Relaxed structures: Mn6IrPd

In Mn6IrPd, every Mn atom was replaced by Ti, Cr or Re. Each began in the structure of Mn6IrPd, and the atoms and the lattice relaxed within its symmetry.

Mn6IrPd (P-6m2), relaxed in PBEsol (VASP):
{"group": "P-6m2", "cell": {"a": 5.127, "c": 3.977}, "sites": [["Ir", "1b", 0, 0, 0.5], ["Mn", "3j", 0.3613, 0.1806, 0], ["Mn", "3k", 0.5144, 0.0287, 0.5], ["Pd", "1c", "1/3", "2/3", 0]]}

Ti6IrPd (P-6m2), unstable to distortion according to a learned potential, relaxed in PBEsol (VASP):
{"group": "P-6m2", "cell": {"a": 5.537, "c": 4.71}, "sites": [["Ir", "1b", 0, 0, 0.5], ["Pd", "1c", "1/3", "2/3", 0], ["Ti", "3j", 0.3201, 0.16, 0], ["Ti", "3k", 0.0079, 0.504, 0.5]]}

Cr6IrPd (P-6m2), unstable to distortion according to a learned potential, relaxed in PBEsol (VASP):
{"group": "P-6m2", "cell": {"a": 5.239, "c": 4.069}, "sites": [["Cr", "3j", 0.3582, 0.1791, 0], ["Cr", "3k", 0.5118, 0.0237, 0.5], ["Ir", "1b", 0, 0, 0.5], ["Pd", "1c", "1/3", "2/3", 0]]}

Re6IrPd (P-6m2), relaxed in PBEsol (VASP):
{"group": "P-6m2", "cell": {"a": 5.512, "c": 4.371}, "sites": [["Ir", "1b", 0, 0, 0.5], ["Pd", "1c", "1/3", "2/3", 0], ["Re", "3j", 0.3466, 0.1733, 0], ["Re", "3k", 0.5056, 0.0112, 0.5]]}

Re6IrPd (P-6m2), held on the lattice of Mn6IrPd, relaxed in PBE (Quantum ESPRESSO):
{"group": "P-6m2", "cell": {"a": 5.198, "c": 4.028}, "sites": [["Ir", "1b", 0, 0, 0.5], ["Pd", "1c", "1/3", "2/3", 0], ["Re", "3j", 0.3403, 0.1702, 0], ["Re", "3k", 0.5015, 0.0029, 0.5]]}

Re6IrPd (P-6m2), held on the lattice of Mn6IrPd, relaxed in PBEsol (VASP):
{"group": "P-6m2", "cell": {"a": 5.127, "c": 3.976}, "sites": [["Ir", "1b", 0, 0, 0.5], ["Pd", "1c", "1/3", "2/3", 0], ["Re", "3j", 0.3399, 0.17, 0], ["Re", "3k", 0.501, 0.002, 0.5]]}
